Relaxed structures: Al2Cu

Films of Al2Cu with (101) faces were cut to different thicknesses. Each has the bulk's composition, and bare surfaces. The in-plane lattice was held at the bulk's, and all atoms relaxed.

The (101) surface of Al2Cu (I4/mcm), 3.8 Å film, relaxed in r2SCAN (VASP):
6
Lattice="4.8748 0.0015 0 -1.1708 4.7321 0 0 0 15.5618" pbc="T T F"
Al 2.448 3.653 6.64
Cu 3.186 1.312 6.804
Al 0.721 0.769 7.173
Al -0.534 2.901 8.389
Cu 1.876 2.36 8.758
Al 2.614 0.018 8.922

The (101) surface of Al2Cu (I4/mcm), 3.8 Å film, relaxed in PBEsol (GPAW):
6
Lattice="4.8935 0 0 -1.1768 4.7499 0 0 0 15.5618" pbc="T T F"
Al 2.414 3.653 6.617
Cu 3.196 1.314 6.804
Al 0.72 0.76 7.178
Al -0.534 2.923 8.383
Cu 1.883 2.37 8.757
Al 2.665 0.031 8.945

The (101) surface of Al2Cu (I4/mcm), 5.6 Å film, relaxed in r2SCAN (VASP):
9
Lattice="4.8748 0.0015 0 -1.1708 4.7321 0 0 0 17.4396" pbc="T T F"
Al 2.327 3.572 6.618
Cu 3.16 1.22 6.813
Al 0.743 0.599 7.217
Al -0.495 2.824 8.344
Cu 1.904 2.242 8.72
Al 3.045 0.054 9.095
Al 0.588 0.72 10.222
Cu 0.61 3.216 10.626
Al 3.093 2.973 10.822

The (101) surface of Al2Cu (I4/mcm), 7.5 Å film, relaxed in r2SCAN (VASP):
12
Lattice="4.8748 0.0015 0 -1.1708 4.7321 0 0 0 19.3173" pbc="T T F"
Al 2.392 3.64 6.577
Cu 3.218 1.289 6.823
Al 0.778 0.65 7.245
Al -0.451 2.921 8.389
Cu 1.979 2.288 8.709
Al 3.187 0.081 9.089
Al 0.701 0.693 10.229
Cu 0.739 3.218 10.608
Al 3.168 2.584 10.928
Al 3.111 0.124 12.073
Cu -0.501 4.216 12.495
Al 0.325 1.865 12.74

The (101) surface of Al2Cu (I4/mcm), 9.4 Å film, relaxed in r2SCAN (VASP):
15
Lattice="4.8748 0.0015 0 -1.1708 4.7321 0 0 0 21.195" pbc="T T F"
Al 2.442 3.567 6.56
Cu 3.195 1.222 6.852
Al 0.762 0.596 7.269
Al -0.462 2.863 8.388
Cu 1.956 2.233 8.726
Al 3.174 0.022 9.077
Al 0.668 0.644 10.263
Cu 0.737 3.166 10.598
Al 3.18 2.494 10.932
Al 3.145 0.045 12.118
Cu -0.461 4.124 12.469
Al 0.731 1.929 12.807
Al 3.112 2.574 13.926
Cu 4.305 0.353 14.343
Al 1.887 0.185 14.635
